Triclinic SiGe3S6Se2 from first principles

This crystal was derived from Si2S3Se (Cm) by replacing 75% of the Si by Ge in an ordered pattern.

r2SCAN+D3(BJ): meta-GGA DFT (our DFT code), gave the structure
HSE06+D3(BJ): hybrid DFT (our DFT code), relaxed for itself

Computing times, on virtual CPUs of a shared AMD EPYC server
Method | k-points | One run
r2SCAN+D3(BJ) (our DFT code) | 5×5×4 | 3.4 min on 1 CPU
r2SCAN (VASP) | 5×5×4 | not given
DSH (our DFT code) | 3×3×2 | 2.3 min on 1 CPU
HSE06+D3(BJ) (our DFT code) | 3×3×2 | 2.2 min on 1 CPU
One run is the wall time to compute the 12-atom cell from scratch, at fixed geometry with those k-points, plus any analysis of its bands, orbitals and charges, which differs between methods. One run of DSH (our DFT code) leaves out the run for its permittivity. Semilocal runs correct the energies, forces and stresses of HSE06+D3(BJ) (our DFT code) for a coarse k-mesh, and a single run's time leaves them out.

The formation energy's elemental references include the S8 molecule. HSE06+D3(BJ) (our DFT code): In tests on layered crystals, this functional made a layer's own lattice about 1% too small, and put the layers about 3% too close. The HSE06+D3(BJ) k-mesh is coarse, which can put its gap about 0.05 eV off.

data_SiGe3S6Se2
_symmetry_space_group_name_H-M 'P1'
_symmetry_Int_Tables_number 1
_cell_length_a 6.059
_cell_length_b 6.167
_cell_length_c 8.608
_cell_angle_alpha 89.5
_cell_angle_beta 89.79
_cell_angle_gamma 80.31
loop_
_atom_site_label
_atom_site_fract_x
_atom_site_fract_y
_atom_site_fract_z
Ge1 0.6291 0.3759 0.3724
Ge2 0.1224 0.88 0.8792
Si1 0.8753 0.1208 0.1241
Ge3 0.3754 0.6232 0.6237
S1 0.2625 0.4894 0.4034
S2 0.7578 0.9966 0.9141
S3 0.237 0.5197 0.8483
S4 0.744 0.0166 0.3383
S5 0.7409 0.4988 0.5968
S6 0.2275 0.0061 0.1039
Se1 0.7684 0.493 0.1373
Se2 0.258 0.0062 0.6445

Band gap (eV): r2SCAN+D3(BJ) gives 2.05, HSE06+D3(BJ) gives 2.70
Formation energy (eV/atom): r2SCAN+D3(BJ) gives −0.479, HSE06+D3(BJ) gives −0.494
Volume per atom (Å³): r2SCAN+D3(BJ) gives 26.42, HSE06+D3(BJ) gives 25.15
Bulk modulus (GPa): HSE06+D3(BJ) gives 18

In r2SCAN+D3(BJ) the gap is indirect; the valence edge is mainly S p and Se p; the conduction edge is mainly S p and Ge s. The hybrid DSH in our DFT code disagrees on the band gap, giving 3.66 eV. Local-orbital optB88-vdW in the program SIESTA disagrees on the band gap, giving 1.20 eV.

At 0 K, r2SCAN+D3(BJ) finds no imaginary vibration at the zone centre.